Crystal record: LaAg3Zn2 (P63/mmc)

The starting structure is a calculated one from the Alexandria database (agm003426063).

The geometry is from r2SCAN (our DFT code, 500 eV cutoff) under symmetry constraints. Single-point runs followed with the hybrid HSE06 (our DFT code). Values from PBEsol (our DFT code) and the machine-learned potential PET-OMAD-S follow a separate relaxation.

Computing times, on virtual CPUs of a shared AMD EPYC server
Method | k-points | One run
r2SCAN (our DFT code) | 9×9×3 | 74 s on 1 CPU
r2SCAN (VASP) | 9×9×3 | not given
PBEsol (our DFT code) | 9×9×3 | 44 s on 1 CPU
r2SCAN-L (VASP) | 9×9×3 | not given
r2SCAN+SOC (our DFT code) | 9×9×3 | 81 s on 2 CPUs
HSE06 (our DFT code) | 9×9×3 | 54 s on 12 CPUs
PET-OMAD-S | n/a | under 1 s on 1 CPU
One run is the wall time to compute the 12-atom cell from scratch, at fixed geometry with those k-points, plus any analysis of its bands, orbitals and charges, which differs between methods.

HSE06 tends to make a metal's bands too wide and its moments too large, so a GGA is often nearer to measurement. The density of states is a broadened average over interpolated bands, and can be 20% or more from the value at the Fermi level itself.

The crystal is hexagonal (P63/mmc). Its primitive cell in POSCAR format:
LaAg3Zn2
1.0
4.564 0 0
-2.282 3.9525 0
0 0 13.4884
Zn Ag La
4 6 2
Direct
0.3333 0.6667 0.6077
0.6667 0.3333 0.3923
0.6667 0.3333 0.1077
0.3333 0.6667 0.8923
0 0 0
0 0 0.5
0.3333 0.6667 0.0933
0.6667 0.3333 0.9067
0.6667 0.3333 0.5933
0.3333 0.6667 0.4067
0 0 0.25
0 0 0.75

Property | r2SCAN | HSE06 | PBEsol | PET-OMAD-S
Formation energy (eV/atom) | −0.214 | n/a | −0.205 | −0.177
Volume per atom (Å³) | 20.28 | n/a | 19.55 | 19.48
Bulk modulus (GPa) | n/a | n/a | 80 | 75
Density of states within 0.4 eV of E_F (states/eV per atom) | 0.47 | 0.42 | 0.48 | n/a
Shear modulus (GPa) | n/a | n/a | 21 | 16
Debye temperature from elasticity (K) | n/a | n/a | 198 | 175
Highest phonon at Γ (cm⁻¹) | n/a | n/a | 175 | 165

It has no band gap in r2SCAN. It has none in HSE06 either.

At 0 K, PBEsol finds no imaginary vibration at the zone centre, though PET-OMAD-S finds a vibration that is very soft or unstable.